Cu2FeSe3 (P-6m2)

This crystal was built from Cu2CoSe3 (P-6m2; itself made from CuSe by substitution) by replacing Co by Fe.

The DFT code relaxed the cell in PBE, with the DFT code's soft PAW datasets, plane waves to 420 eV, Gaussian smearing of 0.1 eV. That geometry also served for r2SCAN. A copy was also relaxed with the machine-learned potential MACE-MPA-0.

Computing times, on virtual CPUs of a shared Intel Xeon (Granite Rapids) server
Method | k-points | One run
PBE | 9×9×2 | 2.1 min on 6 CPUs
r2SCAN | 9×9×2 | 6.4 min on 2 CPUs
MACE-MPA-0 | n/a | under 1 s on 1 CPU
One run is the wall time to compute the 12-atom cell from scratch, at fixed geometry with those k-points, plus any analysis of its bands, orbitals and charges, which differs between methods.

A machine-learned potential finds that this structure, once disturbed, distorts and gains at least 32 meV per atom. The density of states is a broadened average over interpolated bands, and can be 20% or more from the value at the Fermi level itself. Bulk Cu2FeSe3 was computed with parallel spins. At its relaxed geometry under PBE, the lower of two antiparallel starts ends about 80 meV per magnetic atom lower, so the moment, gap and stability given are not the ground state's.

Hexagonal, P-6m2 (No. 187), with a = 4.036 Å, c = 17.594 Å
Fe 2i (2/3, 1/3, 0.3623)
Cu 1e (2/3, 1/3, 0), 1d (1/3, 2/3, 1/2), 2h (1/3, 2/3, 0.1418)
Se 1f (2/3, 1/3, 1/2), 1c (1/3, 2/3, 0), 2g (0, 0, 0.3233), 2g (0, 0, 0.1786)

At 0 K, MACE-MPA-0 finds it unstable, with imaginary vibration at the zone centre (down to 87i cm⁻¹).

Formation energy (eV/atom): PBE gives −0.026, MACE-MPA-0 gives −0.048
Spin moment per atom (μB): PBE gives 0.53, r2SCAN gives 0.56
Volume per atom (Å³): PBE gives 20.69, MACE-MPA-0 gives 20.52
Density of states within 0.4 eV of E_F (states/eV per atom): PBE gives 0.68, r2SCAN gives 0.55

It has no band gap in PBE, and the states at the Fermi level are mainly Fe d.